Relaxed structures: RuNiSi4

Hydrostatic pressure was applied to RuNiSi4. The atoms and the lattice relaxed at each pressure.

RuNiSi4 (R-3m), at 2.5 GPa, relaxed in PBEsol (VASP):
{"group": "R-3m", "cell": {"a": 3.84, "c": 19.314}, "sites": [["Ni", "3b", 0, 0, 0.5], ["Ru", "3a", 0, 0, 0], ["Si", "6c", 0, 0, 0.1261], ["Si", "6c", 0, 0, 0.3803]]}

RuNiSi4 (R-3m), at 2.5 GPa, relaxed in r2SCAN (VASP):
{"group": "R-3m", "cell": {"a": 3.84, "c": 19.353}, "sites": [["Ni", "3b", 0, 0, 0.5], ["Ru", "3a", 0, 0, 0], ["Si", "6c", 0, 0, 0.1261], ["Si", "6c", 0, 0, 0.3807]]}

RuNiSi4 (R-3m), at 2.5 GPa, relaxed in PBE (CP2K):
{"group": "R-3m", "cell": {"a": 3.879, "c": 19.501}, "sites": [["Ni", "3b", 0, 0, 0.5], ["Ru", "3a", 0, 0, 0], ["Si", "6c", 0, 0, 0.126], ["Si", "6c", 0, 0, 0.3803]]}

RuNiSi4 (R-3m), at 5 GPa, relaxed in PBEsol (VASP):
{"group": "R-3m", "cell": {"a": 3.82, "c": 19.253}, "sites": [["Ni", "3b", 0, 0, 0.5], ["Ru", "3a", 0, 0, 0], ["Si", "6c", 0, 0, 0.1261], ["Si", "6c", 0, 0, 0.3805]]}

RuNiSi4 (R-3m), at 5 GPa, relaxed in r2SCAN (VASP):
{"group": "R-3m", "cell": {"a": 3.822, "c": 19.281}, "sites": [["Ni", "3b", 0, 0, 0.5], ["Ru", "3a", 0, 0, 0], ["Si", "6c", 0, 0, 0.1261], ["Si", "6c", 0, 0, 0.3809]]}

RuNiSi4 (R-3m), at 5 GPa, relaxed in PBE (CP2K):
{"group": "R-3m", "cell": {"a": 3.856, "c": 19.442}, "sites": [["Ni", "3b", 0, 0, 0.5], ["Ru", "3a", 0, 0, 0], ["Si", "6c", 0, 0, 0.126], ["Si", "6c", 0, 0, 0.3806]]}

RuNiSi4 (R-3m), at 7.5 GPa, relaxed in PBEsol (VASP):
{"group": "R-3m", "cell": {"a": 3.802, "c": 19.188}, "sites": [["Ni", "3b", 0, 0, 0.5], ["Ru", "3a", 0, 0, 0], ["Si", "6c", 0, 0, 0.1261], ["Si", "6c", 0, 0, 0.3807]]}

RuNiSi4 (R-3m), at 7.5 GPa, relaxed in r2SCAN (VASP):
{"group": "R-3m", "cell": {"a": 3.805, "c": 19.216}, "sites": [["Ni", "3b", 0, 0, 0.5], ["Ru", "3a", 0, 0, 0], ["Si", "6c", 0, 0, 0.1262], ["Si", "6c", 0, 0, 0.381]]}

RuNiSi4 (R-3m), at 7.5 GPa, relaxed in PBE (CP2K):
{"group": "R-3m", "cell": {"a": 3.834, "c": 19.386}, "sites": [["Ni", "3b", 0, 0, 0.5], ["Ru", "3a", 0, 0, 0], ["Si", "6c", 0, 0, 0.126], ["Si", "6c", 0, 0, 0.3809]]}
